Relaxed structures: MoReSe4

In MoReSe4, every Mo atom was replaced by Ti, V or W. Each began in the structure of MoReSe4, and the atoms and the lattice relaxed within its symmetry.

TiReSe4 (P-6m2), unstable to distortion according to a learned potential, relaxed in rev-vdW-DF2 (VASP):
{"group": "P-6m2", "cell": {"a": 3.429, "c": 12.421}, "sites": [["Re", "1d", "1/3", "2/3", 0.5], ["Se", "2h", "1/3", "2/3", 0.1307], ["Se", "2i", "2/3", "1/3", 0.3729], ["Ti", "1e", "2/3", "1/3", 0]]}

VReSe4 (P-6m2), spin-polarized, unstable to distortion according to a learned potential, relaxed in rev-vdW-DF2 (VASP):
{"group": "P-6m2", "cell": {"a": 3.337, "c": 12.346}, "sites": [["Re", "1d", "1/3", "2/3", 0.5], ["Se", "2h", "1/3", "2/3", 0.1276], ["Se", "2i", "2/3", "1/3", 0.3676], ["V", "1e", "2/3", "1/3", 0]]}

WReSe4 (P-6m2), spin-polarized, unstable to distortion according to a learned potential, relaxed in rev-vdW-DF2 (VASP):
{"group": "P-6m2", "cell": {"a": 3.309, "c": 12.923}, "sites": [["Re", "1d", "1/3", "2/3", 0.5], ["Se", "2h", "1/3", "2/3", 0.1306], ["Se", "2i", "2/3", "1/3", 0.3716], ["W", "1e", "2/3", "1/3", 0]]}

VReSe4 (P-6m2), held on the lattice of MoReSe4, spin-polarized, relaxed in rev-vdW-DF2 (VASP):
{"group": "P-6m2", "cell": {"a": 3.307, "c": 12.857}, "sites": [["Re", "1d", "1/3", "2/3", 0.5], ["Se", "2h", "1/3", "2/3", 0.1241], ["Se", "2i", "2/3", "1/3", 0.3709], ["V", "1e", "2/3", "1/3", 0]]}
